Tetragonal NaLaTi2S6 from first principles

This crystal was derived from NaLaTi2O6 (Cm; itself made from BaTiO3 by substitution) by replacing O by S.

PBEsol: plane-wave DFT (Quantum ESPRESSO), gave the structure
MACE-MPA-0: machine-learned potential, relaxed for itself
r2SCAN: meta-GGA DFT (VASP), at the PBEsol geometry

Computing times, on virtual CPUs of a shared server
Method | k-points | One run
PBEsol (Quantum ESPRESSO) | 7×7×3 | 2.5 min on 4 CPUs
r2SCAN (VASP) | 7×7×3 | not given
MACE-MPA-0 | n/a | under 1 s on 1 CPU
One run is the wall time to compute the 10-atom cell from scratch, at fixed geometry with those k-points, plus any analysis of its bands, orbitals and charges, which differs between methods.

A machine-learned potential finds that this structure, once disturbed, distorts and gains at least 119 meV per atom. The density of states is a broadened average over interpolated bands, and can be 20% or more from the value at the Fermi level itself. The formation energy's elemental references include the S8 molecule.

The crystal is tetragonal (P4/mmm). Its primitive cell in extended XYZ format, in Å:
10
Lattice="3.3196 3.3196 0 -3.3196 3.3196 0 0 0 9.3652" pbc="T T T"
S -1.66 1.698 2.089
S 1.66 1.698 2.089
S 0 3.358 4.656
S -1.66 1.698 7.222
S 1.66 1.698 7.222
S 0 3.358 9.338
Na 0 0.038 4.656
Ti 0 3.358 2.338
Ti 0 3.358 6.973
La 0 0.038 9.338

Formation energy (eV/atom): PBEsol gives −1.431, MACE-MPA-0 gives −1.368
Volume per atom (Å³): PBEsol gives 20.64, MACE-MPA-0 gives 21.41
Density of states at E_F (states/eV per atom): PBEsol gives 0.21, r2SCAN gives 0.12

It has no band gap in PBEsol, and the states at the Fermi level are mainly S p and Ti d.

At 0 K, MACE-MPA-0 finds it unstable, with imaginary vibration at the zone centre (down to 106i cm⁻¹).